Relaxed structures: Fe2Se3O9

One point defect at a time was put into Fe2Se3O9: Fe vacancy; Fe-on-Se antisite; O interstitial. The perfect cell has 28 atoms. Its lattice was held, and the atoms relaxed.

Fe2Se3O9 (P63/m), spin-polarized, not the ground state, relaxed in r2SCAN (VASP):
{"group": "P6_3/m", "cell": {"a": 7.902, "c": 7.345}, "sites": [["Fe", "4f", "1/3", "2/3", 0.0471], ["O", "6h", 0.1178, 0.5954, 0.25], ["O", "12i", 0.1819, 0.4174, 0.57], ["Se", "6h", 0.0331, 0.3039, 0.75]]}

Fe2Se3O9 (P63/m), spin-polarized, not the ground state, relaxed in PBEsol (VASP):
{"group": "P6_3/m", "cell": {"a": 7.895, "c": 7.311}, "sites": [["Fe", "4f", "1/3", "2/3", 0.5458], ["O", "6h", 0.1168, 0.5244, 0.75], ["O", "12i", 0.1847, 0.769, 0.0684], ["Se", "6h", 0.0316, 0.7292, 0.25]]}

A neutral Fe vacancy in Fe2Se3O9 (P63/m), 28-atom cell, spin-polarized, not the ground state, relaxed in r2SCAN (VASP):
{"group": "P3", "cell": {"a": 7.902, "c": 7.345}, "sites": [["Fe", "1b", "1/3", "2/3", 0.4382], ["Fe", "1c", "2/3", "1/3", 0.5445], ["Fe", "1c", "2/3", "1/3", 0.9448], ["O", "3d", 0.1096, 0.5624, 0.2781], ["O", "3d", 0.1604, 0.3981, 0.935], ["O", "3d", 0.2085, 0.4361, 0.5672], ["O", "3d", 0.4224, 0.2302, 0.4246], ["O", "3d", 0.4316, 0.2722, 0.0659], ["O", "3d", 0.5205, 0.1234, 0.7396], ["Se", "3d", 0.0434, 0.3099, 0.746], ["Se", "3d", 0.3222, 0.3001, 0.2525]]}

A neutral Fe vacancy in Fe2Se3O9 (P63/m), 28-atom cell, spin-polarized, not the ground state, relaxed in PBEsol (VASP) (doubtful):
{"group": "P3", "cell": {"a": 7.895, "c": 7.311}, "sites": [["Fe", "1a", 0, 0, 0.0674], ["Fe", "1a", 0, 0, 0.4347], ["Fe", "1c", "2/3", "1/3", 0.5663], ["O", "3d", 0.0598, 0.2221, 0.9391], ["O", "3d", 0.0966, 0.2284, 0.5644], ["O", "3d", 0.2022, 0.1311, 0.2557], ["O", "3d", 0.443, 0.2243, 0.7226], ["O", "3d", 0.4852, 0.4405, 0.0681], ["O", "3d", 0.5441, 0.4422, 0.4351], ["Se", "3d", 0.025, 0.3252, 0.7447], ["Se", "3d", 0.0313, 0.6273, 0.2627]]}

A neutral Fe-on-Se antisite in Fe2Se3O9 (P63/m), 28-atom cell, spin-polarized, not the ground state, relaxed in r2SCAN (VASP):
28
Lattice="0 0 7.3448 7.9022 0 0 -3.9511 6.8435 0" pbc="T T T"
Fe 3.991 2.24 0.351
O 0.123 2.819 0.41
O -1.603 5.26 0.517
O 1.372 5.563 0.511
O 4.306 0.786 1.836
Fe 0.953 2.625 1.836
O 2.638 2.663 1.836
O 5.149 3.261 1.836
Se -2.637 4.986 1.836
Se 1.723 6.566 1.836
O -1.603 5.26 3.155
O 1.372 5.563 3.161
Fe 3.991 2.24 3.321
O 0.123 2.819 3.263
Fe -0.047 4.585 4.04
O 2.605 1.24 4.188
O 5.551 1.571 4.195
O 3.728 3.943 4.181
Se 2.263 0.248 5.509
Se 6.587 1.859 5.509
O -1.202 3.591 5.509
O 1.4 4.044 5.509
Se 3 4.715 5.509
O -0.302 6.025 5.509
O 2.605 1.24 6.83
O 5.551 1.571 6.822
O 3.728 3.943 6.836
Fe -0.047 4.585 6.977

A neutral Fe-on-Se antisite in Fe2Se3O9 (P63/m), 28-atom cell, spin-polarized, not the ground state, relaxed in PBEsol (VASP):
28
Lattice="0 0 7.3111 7.8946 0 0 -3.9473 6.8369 0" pbc="T T T"
Fe 3.986 2.231 0.342
O 0.109 2.789 0.389
O -1.601 5.274 0.503
O 1.403 5.562 0.488
O 4.28 0.787 1.828
Fe 0.935 2.675 1.828
O 2.613 2.651 1.828
O 5.14 3.247 1.828
Se -2.65 4.983 1.828
Se 1.734 6.577 1.828
O -1.601 5.274 3.153
O 1.403 5.562 3.167
Fe 3.986 2.231 3.313
O 0.109 2.789 3.266
Fe -0.044 4.575 4.005
O 3.748 3.942 4.145
O 2.588 1.251 4.158
O 5.54 1.55 4.162
Se 2.267 0.229 5.483
Se 6.592 1.869 5.483
O -1.219 3.607 5.483
O 1.395 4.011 5.483
Se 2.989 4.711 5.483
O -0.272 6.021 5.483
O 2.588 1.251 6.809
O 5.54 1.55 6.804
O 3.748 3.942 6.822
Fe -0.044 4.575 6.961

A neutral O interstitial in Fe2Se3O9 (P63/m), 28-atom cell, spin-polarized, not the ground state, relaxed in r2SCAN (VASP):
29
Lattice="0 0 7.3448 7.9022 0 0 -3.9511 6.8435 0" pbc="T T T"
Fe 3.873 2.236 0.424
O 0.195 2.846 0.584
O -1.569 5.17 0.574
O 1.411 5.567 0.58
O 4.232 0.75 1.897
Se 0.878 2.039 1.897
O 2.497 2.7 1.897
O 5.059 3.218 1.897
Se -2.609 4.937 1.897
Se 1.699 6.601 1.897
O 0.195 2.846 3.21
O -1.569 5.17 3.22
O 1.411 5.567 3.213
Fe 3.873 2.236 3.369
Fe 0.039 4.548 4.069
O 5.495 1.555 4.221
O 2.581 1.16 4.253
O 3.738 3.921 4.254
Se 2.261 0.133 5.569
O -0.209 0.889 5.569
Se 6.417 1.87 5.569
O -1.143 3.519 5.569
O 1.419 4.009 5.569
Se 3.008 4.717 5.569
O -0.251 5.973 5.569
O 2.581 1.16 6.885
O 5.495 1.555 6.917
O 3.738 3.921 6.884
Fe 0.039 4.548 7.07

A neutral O interstitial in Fe2Se3O9 (P63/m), 28-atom cell, spin-polarized, not the ground state, relaxed in PBEsol (VASP):
29
Lattice="0 0 7.3111 7.8946 0 0 -3.9473 6.8369 0" pbc="T T T"
Fe 3.869 2.24 0.415
O 0.169 2.837 0.57
O -1.566 5.197 0.558
O 1.432 5.545 0.566
O 4.209 0.744 1.888
Se 0.884 2.032 1.888
O 2.501 2.724 1.888
O 5.073 3.203 1.888
Se -2.619 4.933 1.888
Se 1.702 6.607 1.888
O 0.169 2.837 3.206
O -1.566 5.197 3.218
O 1.432 5.545 3.21
Fe 3.869 2.24 3.361
Fe 0.038 4.547 4.042
O 2.557 1.183 4.221
O 5.486 1.519 4.185
O 3.764 3.933 4.223
Se 2.239 0.132 5.544
O -0.197 0.84 5.544
Se 6.421 1.848 5.544
O -1.143 3.512 5.544
O 1.415 3.993 5.544
Se 2.999 4.729 5.544
O -0.253 5.971 5.544
O 2.557 1.183 6.866
O 5.486 1.519 6.902
O 3.764 3.933 6.864
Fe 0.038 4.547 7.045
